Relaxed structures: ZnGeP2

In ZnGeP2, every Ge atom was replaced by Si or Sn. Each began in the structure of ZnGeP2, and the atoms and the lattice relaxed within its symmetry.

ZnSiP2 (I-42d), relaxed in PBE (GPAW):
{"group": "I-42d", "cell": {"a": 5.423, "c": 10.549}, "sites": [["P", "8d", 0.2329, 0.25, 0.625], ["Si", "4b", 0, 0, 0.5], ["Zn", "4a", 0, 0, 0]]}

ZnSnP2 (I-42d), held on the lattice of ZnGeP2, relaxed in r2SCAN (VASP):
{"group": "I-42d", "cell": {"a": 5.444, "c": 10.725}, "sites": [["P", "8d", 0.224, 0.25, 0.125], ["Sn", "4b", 0, 0, 0.5], ["Zn", "4a", 0, 0, 0]]}

ZnSnP2 (I-42d), held on the lattice of ZnGeP2, relaxed in PBE (GPAW):
{"group": "I-42d", "cell": {"a": 5.505, "c": 10.857}, "sites": [["P", "8d", 0.2243, 0.25, 0.125], ["Sn", "4b", 0, 0, 0.5], ["Zn", "4a", 0, 0, 0]]}
